Relaxed structures: CoNi2Ga3

In CoNi2Ga3, one Co atom in 4 was replaced by Mn, Fe or Pt. All runs used one cell of 24 atoms, in which the atoms and the lattice relaxed.

Mn substituting for Co in CoNi2Ga3 (P4/mmm), 1 in 4, spin-polarized, relaxed in r2SCAN:
{"group": "I4/mmm", "cell": {"a": 5.844, "c": 16.971}, "sites": [["Co", "2b", 0, 0, 0.5], ["Co", "4c", 0, 0.5, 0], ["Ga", "8f", 0.25, 0.25, 0.25], ["Ga", "16m", 0.2421, 0.2421, 0.415], ["Mn", "2a", 0, 0, 0], ["Ni", "4e", 0, 0, 0.1632], ["Ni", "4e", 0, 0, 0.3283], ["Ni", "8g", 0, 0.5, 0.1684]]}

Mn substituting for Co in CoNi2Ga3 (P4/mmm), 1 in 4, spin-polarized, relaxed in PBEsol:
{"group": "I4/mmm", "cell": {"a": 5.688, "c": 17.468}, "sites": [["Co", "2b", 0, 0, 0.5], ["Co", "4c", 0, 0.5, 0], ["Ga", "8f", 0.25, 0.25, 0.25], ["Ga", "16m", 0.2495, 0.2495, 0.0817], ["Mn", "2a", 0, 0, 0], ["Ni", "4e", 0, 0, 0.1664], ["Ni", "4e", 0, 0, 0.3355], ["Ni", "8g", 0, 0.5, 0.166]]}

Fe substituting for Co in CoNi2Ga3 (P4/mmm), 1 in 4, relaxed in r2SCAN:
{"group": "I4/mmm", "cell": {"a": 5.641, "c": 17.784}, "sites": [["Co", "2b", 0, 0, 0.5], ["Co", "4c", 0, 0.5, 0], ["Fe", "2a", 0, 0, 0], ["Ga", "8f", 0.25, 0.25, 0.25], ["Ga", "16m", 0.249, 0.249, 0.0816], ["Ni", "4e", 0, 0, 0.1653], ["Ni", "4e", 0, 0, 0.3364], ["Ni", "8g", 0, 0.5, 0.1654]]}

Fe substituting for Co in CoNi2Ga3 (P4/mmm), 1 in 4, relaxed in PBEsol:
{"group": "I4/mmm", "cell": {"a": 5.639, "c": 17.714}, "sites": [["Co", "2b", 0, 0, 0.5], ["Co", "4c", 0, 0.5, 0], ["Fe", "2a", 0, 0, 0], ["Ga", "8f", 0.25, 0.25, 0.25], ["Ga", "16m", 0.2492, 0.2492, 0.0816], ["Ni", "4e", 0, 0, 0.1654], ["Ni", "4e", 0, 0, 0.3362], ["Ni", "8g", 0, 0.5, 0.1655]]}

Pt substituting for Co in CoNi2Ga3 (P4/mmm), 1 in 4, spin-polarized, relaxed in r2SCAN:
{"group": "I4/mmm", "cell": {"a": 5.875, "c": 16.926}, "sites": [["Co", "2b", 0, 0, 0.5], ["Co", "4c", 0, 0.5, 0], ["Ga", "8f", 0.25, 0.25, 0.25], ["Ga", "16m", 0.2406, 0.2406, 0.4146], ["Ni", "4e", 0, 0, 0.1661], ["Ni", "4e", 0, 0, 0.3272], ["Ni", "8g", 0, 0.5, 0.1679], ["Pt", "2a", 0, 0, 0]]}

Pt substituting for Co in CoNi2Ga3 (P4/mmm), 1 in 4, spin-polarized, relaxed in PBEsol:
{"group": "I4/mmm", "cell": {"a": 5.734, "c": 17.549}, "sites": [["Co", "2b", 0, 0, 0.5], ["Co", "4c", 0, 0.5, 0], ["Ga", "8f", 0.25, 0.25, 0.25], ["Ga", "16m", 0.2404, 0.2404, 0.4147], ["Ni", "4e", 0, 0, 0.1631], ["Ni", "4e", 0, 0, 0.3273], ["Ni", "8g", 0, 0.5, 0.1662], ["Pt", "2a", 0, 0, 0]]}
